In2Al2N3Sb (C2)

In2Al2N3Sb was built from In2Al2N3P (C2; itself made from InAlN2 by substitution) by replacing P by Sb.

Method
Structure relaxed by r2SCAN in the program VASP. Relaxed separately: PBEsol (Quantum ESPRESSO) and the machine-learned potential PET-OMAD-S.

Computing times, on virtual CPUs of a shared Intel Xeon server
Method | k-points | One run
r2SCAN (VASP) | 6×6×6 | not given
PBEsol (Quantum ESPRESSO) | 6×6×6 | 2 min on 4 CPUs
mBJ (VASP) | 6×6×6 | not given
HSE03 (VASP) | 3×3×3 | not given
PET-OMAD-S | n/a | under 1 s on 1 CPU
One run is the wall time to compute the 8-atom cell from scratch, at fixed geometry with those k-points, plus any analysis of its bands, orbitals and charges, which differs between methods.

Properties
Property | Method and value
Formation energy (eV/atom) | r2SCAN gives −0.373, PBEsol gives −0.279, PET-OMAD-S gives −0.281
Volume per atom (Å³) | r2SCAN gives 16.25, PBEsol gives 16.06, PET-OMAD-S gives 16.17
Bulk modulus (GPa) | PBEsol gives 111, PET-OMAD-S gives 112
Shear modulus (GPa) | PBEsol gives 47, PET-OMAD-S gives 57
Debye temperature from elasticity (K) | PBEsol gives 377, PET-OMAD-S gives 412
Highest TO phonon at Γ (cm⁻¹) | PBEsol gives 657, PET-OMAD-S gives 647

It has no band gap in r2SCAN.

Stability
At 0 K, PBEsol finds no imaginary vibration at the zone centre.

Structure
The crystal is monoclinic (C2). Its primitive cell in fractional coordinates:
a, b, c = 6.178, 6.178, 5.276 Å; α, β, γ = 118.99°, 118.99°, 49.81°
N 0.0775 0.9225 0
N 0.8862 0.612 0.2998
N 0.388 0.1138 0.7002
Al 0.0649 0.2343 0.3528
Al 0.7657 0.9351 0.6472
Sb 0.669 0.331 0.5
In 0.4649 0.8162 0.929
In 0.1838 0.5351 0.071

Al has 3 N at 1.91 to 1.94 and 1 Sb at 2.54 Å; In has 3 N at 2.21 to 2.35 and 1 Sb at 2.65 Å.